Relaxed structures: FePtPdNi

The amount of Ga in FePtPdNi was varied, by putting it in place of one Fe atom in cells of 32 and 16 atoms. In each cell the atoms and the lattice relaxed.

Ga substituting for Fe in FePtPdNi (Pmmm), 12.5% Ga, spin-polarized, relaxed in PBEsol (VASP):
{"group": "Fmmm", "cell": {"a": 7.641, "b": 14.43, "c": 15.193}, "sites": [["Fe", "4b", 0, 0, 0.5], ["Fe", "8c", 0, 0.25, 0.25], ["Fe", "8h", 0, 0.2499, 0.5], ["Fe", "8i", 0, 0, 0.2513], ["Ga", "4a", 0, 0, 0], ["Ni", "16j", 0.25, 0.25, 0.1245], ["Ni", "16n", 0.2441, 0, 0.3721], ["Pd", "16k", 0.25, 0.126, 0.25], ["Pd", "16o", 0.2491, 0.1245, 0.5], ["Pt", "16m", 0, 0.1249, 0.126], ["Pt", "16m", 0, 0.1261, 0.375]]}

Ga substituting for Fe in FePtPdNi (Pmmm), 25% Ga, spin-polarized, relaxed in PBEsol (VASP):
{"group": "Immm", "cell": {"a": 7.19, "b": 7.624, "c": 7.658}, "sites": [["Fe", "2b", 0, 0.5, 0.5], ["Fe", "2c", 0, 0, 0.5], ["Fe", "2d", 0, 0.5, 0], ["Ga", "2a", 0, 0, 0], ["Ni", "8l", 0, 0.2578, 0.2554], ["Pd", "8m", 0.2462, 0, 0.2499], ["Pt", "8n", 0.2491, 0.2524, 0]]}
